Relaxed structures: Sr2PdO3

Films of Sr2PdO3 with (001) faces were cut to different thicknesses. Each has the bulk's composition, and bare surfaces. The in-plane lattice was held at the bulk's, and all atoms relaxed.

Sr2PdO3 (Immm), relaxed in rev-vdW-DF2 (CP2K):
{"group": "Immm", "cell": {"a": 3.536, "b": 4.023, "c": 12.851}, "sites": [["O", "2d", 0, 0.5, 0], ["O", "4i", 0, 0, 0.1608], ["Pd", "2a", 0, 0, 0], ["Sr", "4i", 0, 0, 0.3529]]}

The (001) surface of Sr2PdO3 (Immm), 6.4 Å film, relaxed in r2SCAN (VASP):
6
Lattice="4.005 0 0 0 3.5397 0 0 0 17.0703" pbc="T T F"
O 2.003 1.77 6.477
Sr 0 0 6.656
O 0 1.77 8.535
Pd 2.003 1.77 8.535
Sr 0 0 10.414
O 2.003 1.77 10.593

The (001) surface of Sr2PdO3 (Immm), 6.4 Å film, relaxed in PBEsol (GPAW):
6
Lattice="3.9809 0 0 0 3.5178 0 0 0 17.0703" pbc="T T F"
O 1.99 1.759 6.488
Sr 0 0 6.673
O 0 1.759 8.535
Pd 1.99 1.759 8.535
Sr 0 0 10.397
O 1.99 1.759 10.582

The (001) surface of Sr2PdO3 (Immm), 6.4 Å film, relaxed in rev-vdW-DF2 (CP2K):
6
Lattice="4.0234 0 0 0 3.5363 0 0 0 17.0703" pbc="T T F"
O 2.012 1.768 6.46
Sr 0 0 6.65
O 0 1.768 8.535
Pd 2.012 1.768 8.535
Sr 0 0 10.42
O 2.012 1.768 10.61

The (001) surface of Sr2PdO3 (Immm), 12.7 Å film, relaxed in r2SCAN (VASP):
12
Lattice="4.005 0 0 0 3.5397 0 0 0 23.4234" pbc="T T F"
O 2.003 1.77 6.456
Sr 0 0 6.621
O 0 1.77 8.446
Pd 2.003 1.77 8.503
Sr 0 0 10.388
O 2.003 1.77 10.568
O 0 0 12.855
Sr 2.003 1.77 13.035
Pd 0 0 14.921
O 2.003 0 14.978
Sr 2.003 1.77 16.802
O 0 0 16.967

The (001) surface of Sr2PdO3 (Immm), 12.7 Å film, relaxed in PBEsol (GPAW):
12
Lattice="3.9809 0 0 0 3.5178 0 0 0 23.4234" pbc="T T F"
O 1.99 1.759 6.498
Sr 0 0 6.657
O 0 1.759 8.445
Pd 1.99 1.759 8.537
Sr 0 0 10.397
O 1.99 1.759 10.589
O 0 0 12.834
Sr 1.99 1.759 13.027
Pd 0 0 14.887
O 1.99 0 14.979
Sr 1.99 1.759 16.766
O 0 0 16.925

The (001) surface of Sr2PdO3 (Immm), 12.7 Å film, relaxed in rev-vdW-DF2 (CP2K):
12
Lattice="4.0234 0 0 0 3.5363 0 0 0 23.4234" pbc="T T F"
O 2.012 1.768 6.436
Sr 0 0 6.605
O 0 1.768 8.426
Pd 2.012 1.768 8.502
Sr 0 0 10.386
O 2.012 1.768 10.58
O 0 0 12.843
Sr 2.012 1.768 13.038
Pd 0 0 14.922
O 2.012 0 14.998
Sr 2.012 1.768 16.819
O 0 0 16.988

The (001) surface of Sr2PdO3 (Immm), 19.1 Å film, relaxed in r2SCAN (VASP):
18
Lattice="4.005 0 0 0 3.5397 0 0 0 29.7765" pbc="T T F"
O 2.003 1.77 6.426
Sr 0 0 6.593
O 0 1.77 8.421
Pd 2.003 1.77 8.473
Sr 0 0 10.361
O 2.003 1.77 10.537
O 0 0 12.834
Sr 2.003 1.77 13.004
Pd 0 0 14.888
O 2.003 0 14.888
Sr 2.003 1.77 16.772
O 0 0 16.942
O 2.003 1.77 19.239
Sr 0 0 19.415
Pd 2.003 1.77 21.304
O 0 1.77 21.355
Sr 0 0 23.183
O 2.003 1.77 23.35

The (001) surface of Sr2PdO3 (Immm), 19.1 Å film, relaxed in PBEsol (GPAW):
18
Lattice="3.9809 0 0 0 3.5178 0 0 0 29.7765" pbc="T T F"
O 1.99 1.759 6.492
Sr 0 0 6.654
O 0 1.759 8.446
Pd 1.99 1.759 8.53
Sr 0 0 10.395
O 1.99 1.759 10.581
O 0 0 12.845
Sr 1.99 1.759 13.02
Pd 0 0 14.888
O 1.99 0 14.888
Sr 1.99 1.759 16.757
O 0 0 16.932
O 1.99 1.759 19.196
Sr 0 0 19.381
Pd 1.99 1.759 21.247
O 0 1.759 21.33
Sr 0 0 23.123
O 1.99 1.759 23.285

The (001) surface of Sr2PdO3 (Immm), 19.1 Å film, relaxed in rev-vdW-DF2 (CP2K):
18
Lattice="4.0234 0 0 0 3.5363 0 0 0 29.7765" pbc="T T F"
O 2.012 1.768 6.396
Sr 0 0 6.565
O 0 1.768 8.385
Pd 2.012 1.768 8.462
Sr 0 0 10.35
O 2.012 1.768 10.539
O 0 0 12.82
Sr 2.012 1.768 12.999
Pd 0 0 14.888
O 2.012 0 14.888
Sr 2.012 1.768 16.777
O 0 0 16.957
O 2.012 1.768 19.237
Sr 0 0 19.427
Pd 2.012 1.768 21.314
O 0 1.768 21.391
Sr 0 0 23.212
O 2.012 1.768 23.38
